Crystal record: OsRh7 (Fm-3m)

This crystal was built from RuRh7 (Fm-3m) by replacing Ru by Os.

The geometry is from r2SCAN (our DFT code, 500 eV cutoff) under symmetry constraints. Values from the hybrid HSE06 (our DFT code), PBEsol (our DFT code) and the machine-learned potential PET-OMat-S follow a separate relaxation.

Computing times, on virtual CPUs of a shared AMD EPYC server
Method | k-points | One run
r2SCAN (our DFT code) | 8×8×8 | 41 s on 1 CPU
r2SCAN (VASP) | 8×8×8 | not given
PBEsol (our DFT code) | 8×8×8 | 26 s on 1 CPU
SCAN+rVV10 (VASP) | 8×8×8 | not given
r2SCAN+SOC (our DFT code) | 8×8×8 | 84 s on 1 CPU
HSE06 (our DFT code) | 7×7×7 | 40 s on 6 CPUs
PET-OMat-S | n/a | under 1 s on 1 CPU
One run is the wall time to compute the 8-atom cell from scratch, at fixed geometry with those k-points, plus any analysis of its bands, orbitals and charges, which differs between methods.

HSE06 tends to make a metal's bands too wide and its moments too large, so a GGA is often nearer to measurement. The density of states is a broadened average over interpolated bands, and can be 20% or more from the value at the Fermi level itself.

The crystal is cubic, Fm-3m (No. 225), with a = 7.605 Å. Its sites are Os 4a (0, 0, 0); Rh 4b (0, 0, 1/2), 24d (0, 1/4, 1/4).

Formation energy (eV/atom): r2SCAN gives 0.040, HSE06 gives 0.036, PBEsol gives 0.033, PET-OMat-S gives 0.027
Volume per atom (Å³): r2SCAN gives 13.74, HSE06 gives 13.50, PBEsol gives 13.54, PET-OMat-S gives 14.05
Bulk modulus (GPa): r2SCAN gives 301, HSE06 gives 316, PBEsol gives 313, PET-OMat-S gives 266
Density of states at E_F (states/eV per atom): r2SCAN gives 1.25, HSE06 gives 0.86, PBEsol gives 1.26
Shear modulus (GPa): r2SCAN gives 179, HSE06 gives 184, PBEsol gives 189, PET-OMat-S gives 151
Debye temperature from elasticity (K): r2SCAN gives 498, HSE06 gives 503, PBEsol gives 511, PET-OMat-S gives 460
Highest phonon at Γ (cm⁻¹): HSE06 gives 246, PBEsol gives 245, PET-OMat-S gives 231

It has no band gap in r2SCAN, and the states at the Fermi level are mainly Rh d. It has none in HSE06 either. The tight-binding model GFN1-xTB disagrees on the shear modulus, giving 99 GPa.

At 0 K, PBEsol finds no imaginary vibration at the zone centre. In r2SCAN it is unstable against its elements.